Relaxed structures: Ba3AuAg3

The outermost plane of Ag on both faces of a (100) film of Ba3AuAg3 was replaced by Cu, Zn or Cd. The film has 28 atoms in its cell. They relaxed, at the in-plane lattice that an earlier step gave it.

A (100) film of Ba3AuAg3, about 11 Å thick (on the ordered crystal's own axes), relaxed in PBEsol:
28
Lattice="16.9147 0 0 0 4.6572 0 0 0 22.6043" pbc="T T F"
Ba 11.187 2.329 6.478
Ba 2.725 0 6.741
Ag 13.737 0 6.687
Au 16.373 0 7.554
Ba 6.613 2.329 7.944
Ag 0.816 2.329 8.033
Ag 9.206 0 8.149
Ag 11.945 0 8.836
Ba 14.572 2.329 8.915
Ag 3.345 2.329 9.013
Au 4.732 0 9.449
Ag 7.383 0 10.34
Ba 9.965 2.329 10.448
Ba 1.198 0 10.595
Ba 5.066 2.329 12.009
Ba 13.214 0 12.157
Ag 15.796 2.329 12.265
Au 1.532 2.329 13.155
Ag 2.919 0 13.592
Ba 8.606 0 13.69
Ag 11.234 2.329 13.768
Ag 13.973 2.329 14.455
Ag 5.448 0 14.572
Ba 16.565 0 14.661
Au 6.805 2.329 15.05
Ba 3.539 2.329 15.864
Ag 9.442 2.329 15.917
Ba 11.992 0 16.126

A (100) film of Ba3AuAg3, about 11 Å thick (on the ordered crystal's own axes), relaxed in r2SCAN:
28
Lattice="16.9147 0 0 0 4.6572 0 0 0 22.6043" pbc="T T F"
Ba 11.127 2.329 6.269
Ag 13.713 0 6.491
Ba 2.734 0 6.585
Au 16.356 0 7.419
Ba 6.612 2.329 7.823
Ag 0.814 2.329 7.935
Ag 9.191 0 8.052
Ag 11.947 0 8.727
Ba 14.542 2.329 8.811
Ag 3.336 2.329 8.949
Au 4.736 0 9.409
Ag 7.398 0 10.334
Ba 9.971 2.329 10.412
Ba 1.187 0 10.576
Ba 5.078 2.329 12.028
Ba 13.208 0 12.192
Ag 15.781 2.329 12.27
Au 1.528 2.329 13.195
Ag 2.928 0 13.655
Ba 8.637 0 13.793
Ag 11.232 2.329 13.877
Ag 13.988 2.329 14.552
Ag 5.45 0 14.67
Ba 16.567 0 14.781
Au 6.823 2.329 15.186
Ba 3.53 2.329 16.019
Ag 9.465 2.329 16.113
Ba 12.052 0 16.335

A (100) film of Ba3AuAg3, about 11 Å thick (on the ordered crystal's own axes), with Cu for the outermost Ag, relaxed in PBEsol:
28
Lattice="16.9147 0 0 0 4.6572 0 0 0 22.6518" pbc="T T F"
Ba 11.393 2.329 6.53
Ba 2.689 0 6.759
Cu 13.792 0 7.055
Au 16.292 0 7.602
Ba 6.616 2.329 7.925
Ag 9.252 0 8.128
Ag 0.783 2.329 8.054
Ag 11.975 0 8.885
Ag 3.329 2.329 9.019
Ba 14.59 2.329 9.051
Au 4.725 0 9.438
Ag 7.384 0 10.29
Ba 9.963 2.329 10.434
Ba 1.202 0 10.637
Ba 5.062 2.329 12.015
Ba 13.216 0 12.217
Ag 15.795 2.329 12.361
Au 1.539 2.329 13.214
Ag 2.936 0 13.633
Ba 8.588 0 13.601
Ag 11.204 2.329 13.767
Ag 13.926 2.329 14.524
Ag 5.481 0 14.598
Ba 16.563 0 14.727
Au 6.887 2.329 15.05
Cu 9.387 2.329 15.597
Ba 3.575 2.329 15.893
Ba 11.786 0 16.122

A (100) film of Ba3AuAg3, about 11 Å thick (on the ordered crystal's own axes), with Cu for the outermost Ag, relaxed in r2SCAN:
28
Lattice="16.9147 0 0 0 4.6572 0 0 0 22.6518" pbc="T T F"
Ba 11.347 2.329 6.32
Ba 2.691 0 6.608
Cu 13.766 0 6.869
Au 16.263 0 7.462
Ba 6.615 2.329 7.802
Ag 9.238 0 8.023
Ag 0.774 2.329 7.958
Ag 11.981 0 8.769
Ag 3.315 2.329 8.955
Ba 14.559 2.329 8.956
Au 4.728 0 9.395
Ag 7.397 0 10.28
Ba 9.972 2.329 10.391
Ba 1.191 0 10.625
Ba 5.073 2.329 12.027
Ba 13.207 0 12.26
Ag 15.782 2.329 12.371
Au 1.536 2.329 13.257
Ag 2.949 0 13.697
Ba 8.619 0 13.696
Ag 11.198 2.329 13.883
Ag 13.941 2.329 14.629
Ag 5.49 0 14.694
Ba 16.564 0 14.85
Au 6.915 2.329 15.19
Cu 9.413 2.329 15.783
Ba 3.574 2.329 16.044
Ba 11.832 0 16.332

A (100) film of Ba3AuAg3, about 11 Å thick (on the ordered crystal's own axes), with Zn for the outermost Ag, relaxed in PBEsol:
28
Lattice="16.9147 0 0 0 4.6572 0 0 0 22.6518" pbc="T T F"
Ba 11.143 2.329 6.465
Ba 2.685 0 6.755
Zn 13.829 0 6.842
Au 16.274 0 7.653
Ba 6.598 2.329 7.941
Ag 0.772 2.329 8.044
Ag 9.219 0 8.136
Ag 11.982 0 8.766
Ag 3.312 2.329 9.021
Ba 14.574 2.329 9.097
Au 4.706 0 9.449
Ag 7.377 0 10.3
Ba 9.98 2.329 10.416
Ba 1.189 0 10.65
Ba 5.075 2.329 12.002
Ba 13.198 0 12.236
Ag 15.802 2.329 12.352
Au 1.558 2.329 13.203
Ag 2.952 0 13.631
Ba 8.605 0 13.554
Ag 11.197 2.329 13.886
Ag 13.96 2.329 14.515
Ag 5.492 0 14.608
Ba 16.581 0 14.711
Au 6.905 2.329 14.999
Zn 9.349 2.329 15.809
Ba 3.579 2.329 15.897
Ba 12.036 0 16.187

A (100) film of Ba3AuAg3, about 11 Å thick (on the ordered crystal's own axes), with Zn for the outermost Ag, relaxed in r2SCAN:
28
Lattice="16.9147 0 0 0 4.6572 0 0 0 22.6518" pbc="T T F"
Ba 11.117 2.329 6.226
Ba 2.66 0 6.593
Zn 13.803 0 6.675
Au 16.226 0 7.54
Ba 6.581 2.329 7.802
Ag 9.197 0 7.995
Ag 0.749 2.329 7.962
Ag 11.974 0 8.642
Ag 3.291 2.329 8.947
Ba 14.536 2.329 9.039
Au 4.704 0 9.397
Ag 7.391 0 10.263
Ba 9.99 2.329 10.331
Ba 1.181 0 10.649
Ba 5.084 2.329 12.003
Ba 13.189 0 12.321
Ag 15.787 2.329 12.389
Au 1.561 2.329 13.255
Ba 8.643 0 13.612
Ag 2.973 0 13.705
Ag 11.205 2.329 14.01
Ag 5.516 0 14.69
Ag 13.982 2.329 14.657
Ba 16.598 0 14.85
Au 6.953 2.329 15.112
Zn 9.376 2.329 15.976
Ba 3.604 2.329 16.058
Ba 12.062 0 16.425

A (100) film of Ba3AuAg3, about 11 Å thick (on the ordered crystal's own axes), with Cd for the outermost Ag, relaxed in PBEsol:
28
Lattice="16.9147 0 0 0 4.6572 0 0 0 22.6518" pbc="T T F"
Ba 10.989 2.329 6.442
Cd 13.799 0 6.517
Ba 2.714 0 6.759
Au 16.344 0 7.63
Ba 6.588 2.329 7.98
Ag 0.799 2.329 8.051
Ag 9.175 0 8.171
Ag 11.938 0 8.758
Ag 3.326 2.329 9.035
Ba 14.556 2.329 9.001
Au 4.712 0 9.481
Ag 7.375 0 10.364
Ba 9.976 2.329 10.446
Ba 1.183 0 10.635
Ba 5.081 2.329 12.016
Ba 13.203 0 12.206
Ag 15.804 2.329 12.288
Au 1.553 2.329 13.171
Ag 2.938 0 13.616
Ba 8.623 0 13.651
Ag 11.241 2.329 13.894
Ag 14.004 2.329 14.481
Ag 5.465 0 14.601
Ba 16.59 0 14.672
Au 6.835 2.329 15.022
Ba 3.55 2.329 15.893
Cd 9.38 2.329 16.135
Ba 12.19 0 16.21

A (100) film of Ba3AuAg3, about 11 Å thick (on the ordered crystal's own axes), with Cd for the outermost Ag, relaxed in r2SCAN:
28
Lattice="16.9147 0 0 0 4.6572 0 0 0 22.6518" pbc="T T F"
Ba 10.95 2.329 6.201
Cd 13.786 0 6.331
Ba 2.697 0 6.596
Au 16.306 0 7.515
Ba 6.573 2.329 7.846
Ag 9.157 0 8.036
Ag 0.781 2.329 7.967
Ag 11.931 0 8.634
Ba 14.519 2.329 8.933
Ag 3.31 2.329 8.962
Au 4.711 0 9.433
Ag 7.393 0 10.333
Ba 9.986 2.329 10.368
Ba 1.174 0 10.63
Ba 5.091 2.329 12.021
Ba 13.193 0 12.284
Ag 15.786 2.329 12.319
Au 1.553 2.329 13.218
Ag 2.954 0 13.69
Ba 8.66 0 13.719
Ag 11.248 2.329 14.018
Ag 14.022 2.329 14.615
Ag 5.483 0 14.684
Ba 16.605 0 14.806
Au 6.872 2.329 15.137
Ba 3.568 2.329 16.056
Cd 9.392 2.329 16.321
Ba 12.229 0 16.451
